Relaxed structures: Nb2GaC

In Nb2GaC, one Ga atom in 8 was replaced by Si, Ge or Sn. All runs used one cell of 32 atoms, in which the atoms and the lattice relaxed.

Nb2GaC (P63/mmc), relaxed in HSE12:
{"group": "P6_3/mmc", "cell": {"a": 3.119, "c": 13.525}, "sites": [["C", "2a", 0, 0, 0], ["Ga", "2c", "1/3", "2/3", 0.25], ["Nb", "4f", "1/3", "2/3", 0.5891]]}

Si substituting for Ga in Nb2GaC (P63/mmc), 1 in 8, relaxed in r2SCAN:
{"group": "P-6m2", "cell": {"a": 6.285, "c": 13.447}, "sites": [["C", "2h", "1/3", "2/3", 0.2475], ["C", "6n", 0.3315, 0.1658, 0.249], ["Ga", "1f", "2/3", "1/3", 0.5], ["Ga", "3j", 0.5058, 0.0116, 0], ["Ga", "3k", 0.1676, 0.3353, 0.5], ["Nb", "2g", 0, 0, 0.3394], ["Nb", "2i", "2/3", "1/3", 0.1607], ["Nb", "6n", 0.0009, 0.5004, 0.3388], ["Nb", "6n", 0.1653, 0.3307, 0.1566], ["Si", "1a", 0, 0, 0]]}

Si substituting for Ga in Nb2GaC (P63/mmc), 1 in 8, relaxed in PBEsol:
{"group": "P-6m2", "cell": {"a": 6.243, "c": 13.373}, "sites": [["C", "2h", "1/3", "2/3", 0.2476], ["C", "6n", 0.3318, 0.1659, 0.249], ["Ga", "1f", "2/3", "1/3", 0.5], ["Ga", "3j", 0.505, 0.0101, 0], ["Ga", "3k", 0.1675, 0.3349, 0.5], ["Nb", "2g", 0, 0, 0.3391], ["Nb", "2i", "2/3", "1/3", 0.1606], ["Nb", "6n", 0.0008, 0.5004, 0.3386], ["Nb", "6n", 0.1654, 0.3308, 0.1571], ["Si", "1a", 0, 0, 0]]}

Si substituting for Ga in Nb2GaC (P63/mmc), 1 in 8, relaxed in r2SCAN+SOC:
{"group": "P-6m2", "cell": {"a": 6.287, "c": 13.441}, "sites": [["C", "2h", "1/3", "2/3", 0.2475], ["C", "6n", 0.3315, 0.1657, 0.249], ["Ga", "1f", "2/3", "1/3", 0.5], ["Ga", "3j", 0.5059, 0.0117, 0], ["Ga", "3k", 0.1676, 0.3352, 0.5], ["Nb", "2g", 0, 0, 0.3394], ["Nb", "2i", "2/3", "1/3", 0.1608], ["Nb", "6n", 0.0009, 0.5004, 0.3388], ["Nb", "6n", 0.1653, 0.3307, 0.1566], ["Si", "1a", 0, 0, 0]]}

Si substituting for Ga in Nb2GaC (P63/mmc), 1 in 8, relaxed in HSE06:
{"group": "P-6m2", "cell": {"a": 6.254, "c": 13.427}, "sites": [["C", "2h", "1/3", "2/3", 0.2475], ["C", "6n", 0.3316, 0.1658, 0.2489], ["Ga", "1f", "2/3", "1/3", 0.5], ["Ga", "3j", 0.5053, 0.0106, 0], ["Ga", "3k", 0.1676, 0.3351, 0.5], ["Nb", "2g", 0, 0, 0.3385], ["Nb", "2i", "2/3", "1/3", 0.1614], ["Nb", "6n", 0.0009, 0.5005, 0.3378], ["Nb", "6n", 0.1653, 0.3306, 0.1576], ["Si", "1a", 0, 0, 0]]}

Si substituting for Ga in Nb2GaC (P63/mmc), 1 in 8, relaxed in HSE12:
{"group": "P-6m2", "cell": {"a": 6.245, "c": 13.414}, "sites": [["C", "2h", "1/3", "2/3", 0.2475], ["C", "6n", 0.3316, 0.1658, 0.249], ["Ga", "1f", "2/3", "1/3", 0.5], ["Ga", "3j", 0.5054, 0.0109, 0], ["Ga", "3k", 0.1676, 0.3353, 0.5], ["Nb", "2g", 0, 0, 0.3386], ["Nb", "2i", "2/3", "1/3", 0.1615], ["Nb", "6n", 0.0009, 0.5005, 0.3378], ["Nb", "6n", 0.1653, 0.3306, 0.1576], ["Si", "1a", 0, 0, 0]]}

Ge substituting for Ga in Nb2GaC (P63/mmc), 1 in 8, relaxed in r2SCAN:
{"group": "P-6m2", "cell": {"a": 6.294, "c": 13.466}, "sites": [["C", "2h", "1/3", "2/3", 0.2487], ["C", "6n", 0.3322, 0.1661, 0.2496], ["Ga", "1f", "2/3", "1/3", 0.5], ["Ga", "3j", 0.5037, 0.0074, 0], ["Ga", "3k", 0.1673, 0.3345, 0.5], ["Ge", "1a", 0, 0, 0], ["Nb", "2g", 0, 0, 0.3397], ["Nb", "2i", "2/3", "1/3", 0.1605], ["Nb", "6n", 0.0004, 0.5002, 0.3392], ["Nb", "6n", 0.166, 0.332, 0.1584]]}

Ge substituting for Ga in Nb2GaC (P63/mmc), 1 in 8, relaxed in PBEsol:
{"group": "P-6m2", "cell": {"a": 6.251, "c": 13.392}, "sites": [["C", "2h", "1/3", "2/3", 0.2487], ["C", "6n", 0.3324, 0.1662, 0.2496], ["Ga", "1f", "2/3", "1/3", 0.5], ["Ga", "3j", 0.5032, 0.0065, 0], ["Ga", "3k", 0.1671, 0.3343, 0.5], ["Ge", "1a", 0, 0, 0], ["Nb", "2g", 0, 0, 0.3394], ["Nb", "2i", "2/3", "1/3", 0.1605], ["Nb", "6n", 0.0004, 0.5002, 0.339], ["Nb", "6n", 0.166, 0.332, 0.1587]]}

Ge substituting for Ga in Nb2GaC (P63/mmc), 1 in 8, relaxed in r2SCAN+SOC:
{"group": "P-6m2", "cell": {"a": 6.295, "c": 13.463}, "sites": [["C", "2h", "1/3", "2/3", 0.2487], ["C", "6n", 0.3322, 0.1661, 0.2496], ["Ga", "1f", "2/3", "1/3", 0.5], ["Ga", "3j", 0.5038, 0.0075, 0], ["Ga", "3k", 0.1673, 0.3346, 0.5], ["Ge", "1a", 0, 0, 0], ["Nb", "2g", 0, 0, 0.3397], ["Nb", "2i", "2/3", "1/3", 0.1605], ["Nb", "6n", 0.0004, 0.5002, 0.3392], ["Nb", "6n", 0.166, 0.332, 0.1584]]}

Ge substituting for Ga in Nb2GaC (P63/mmc), 1 in 8, relaxed in HSE06:
{"group": "P-6m2", "cell": {"a": 6.264, "c": 13.444}, "sites": [["C", "2h", "1/3", "2/3", 0.2487], ["C", "6n", 0.3323, 0.1661, 0.2496], ["Ga", "1f", "2/3", "1/3", 0.5], ["Ga", "3j", 0.5035, 0.007, 0], ["Ga", "3k", 0.1672, 0.3344, 0.5], ["Ge", "1a", 0, 0, 0], ["Nb", "2g", 0, 0, 0.3387], ["Nb", "2i", "2/3", "1/3", 0.1613], ["Nb", "6n", 0.0004, 0.5002, 0.3382], ["Nb", "6n", 0.1659, 0.3319, 0.1593]]}

Ge substituting for Ga in Nb2GaC (P63/mmc), 1 in 8, relaxed in HSE12:
{"group": "P-6m2", "cell": {"a": 6.254, "c": 13.43}, "sites": [["C", "2h", "1/3", "2/3", 0.2487], ["C", "6n", 0.3322, 0.1661, 0.2496], ["Ga", "1f", "2/3", "1/3", 0.5], ["Ga", "3j", 0.5036, 0.0072, 0], ["Ga", "3k", 0.1672, 0.3345, 0.5], ["Ge", "1a", 0, 0, 0], ["Nb", "2g", 0, 0, 0.3388], ["Nb", "2i", "2/3", "1/3", 0.1614], ["Nb", "6n", 0.0005, 0.5002, 0.3382], ["Nb", "6n", 0.1659, 0.3318, 0.1593]]}

Sn substituting for Ga in Nb2GaC (P63/mmc), 1 in 8, relaxed in r2SCAN:
{"group": "P-6m2", "cell": {"a": 6.296, "c": 13.632}, "sites": [["C", "2h", "1/3", "2/3", 0.2532], ["C", "6n", 0.3341, 0.1671, 0.2521], ["Ga", "1f", "2/3", "1/3", 0.5], ["Ga", "3j", 0.0018, 0.5009, 0], ["Ga", "3k", 0.1662, 0.3325, 0.5], ["Nb", "2g", 0, 0, 0.3412], ["Nb", "2i", "2/3", "1/3", 0.1614], ["Nb", "6n", 0.1679, 0.3357, 0.1637], ["Nb", "6n", 0.5004, 0.0008, 0.3414], ["Sn", "1a", 0, 0, 0]]}

Sn substituting for Ga in Nb2GaC (P63/mmc), 1 in 8, relaxed in PBEsol:
{"group": "P-6m2", "cell": {"a": 6.256, "c": 13.543}, "sites": [["C", "2h", "1/3", "2/3", 0.2532], ["C", "6n", 0.3341, 0.167, 0.252], ["Ga", "1f", "2/3", "1/3", 0.5], ["Ga", "3j", 0.0015, 0.5007, 0], ["Ga", "3k", 0.1663, 0.3326, 0.5], ["Nb", "2g", 0, 0, 0.3409], ["Nb", "2i", "2/3", "1/3", 0.1617], ["Nb", "6n", 0.1678, 0.3357, 0.1638], ["Nb", "6n", 0.5004, 0.0007, 0.3411], ["Sn", "1a", 0, 0, 0]]}

Sn substituting for Ga in Nb2GaC (P63/mmc), 1 in 8, relaxed in r2SCAN+SOC:
{"group": "P-6m2", "cell": {"a": 6.296, "c": 13.63}, "sites": [["C", "2h", "1/3", "2/3", 0.2531], ["C", "6n", 0.3341, 0.167, 0.2521], ["Ga", "1f", "2/3", "1/3", 0.5], ["Ga", "3j", 0.0017, 0.5008, 0], ["Ga", "3k", 0.1662, 0.3324, 0.5], ["Nb", "2g", 0, 0, 0.3412], ["Nb", "2i", "2/3", "1/3", 0.1614], ["Nb", "6n", 0.1678, 0.3357, 0.1637], ["Nb", "6n", 0.5004, 0.0008, 0.3414], ["Sn", "1a", 0, 0, 0]]}

Sn substituting for Ga in Nb2GaC (P63/mmc), 1 in 8, relaxed in HSE06:
{"group": "P-6m2", "cell": {"a": 6.271, "c": 13.593}, "sites": [["C", "2h", "1/3", "2/3", 0.2528], ["C", "6n", 0.3341, 0.167, 0.2519], ["Ga", "1f", "2/3", "1/3", 0.5], ["Ga", "3j", 0.0008, 0.5004, 0], ["Ga", "3k", 0.1663, 0.3326, 0.5], ["Nb", "2g", 0, 0, 0.34], ["Nb", "2i", "2/3", "1/3", 0.1624], ["Nb", "6n", 0.1677, 0.3353, 0.1643], ["Nb", "6n", 0.5003, 0.0007, 0.3402], ["Sn", "1a", 0, 0, 0]]}

Sn substituting for Ga in Nb2GaC (P63/mmc), 1 in 8, relaxed in HSE12:
{"group": "P-6m2", "cell": {"a": 6.262, "c": 13.577}, "sites": [["C", "2h", "1/3", "2/3", 0.2527], ["C", "6n", 0.3341, 0.1671, 0.2519], ["Ga", "1f", "2/3", "1/3", 0.5], ["Ga", "3j", 0.0008, 0.5004, 0], ["Ga", "3k", 0.1663, 0.3326, 0.5], ["Nb", "2g", 0, 0, 0.34], ["Nb", "2i", "2/3", "1/3", 0.1624], ["Nb", "6n", 0.1676, 0.3353, 0.1643], ["Nb", "6n", 0.5003, 0.0006, 0.3401], ["Sn", "1a", 0, 0, 0]]}
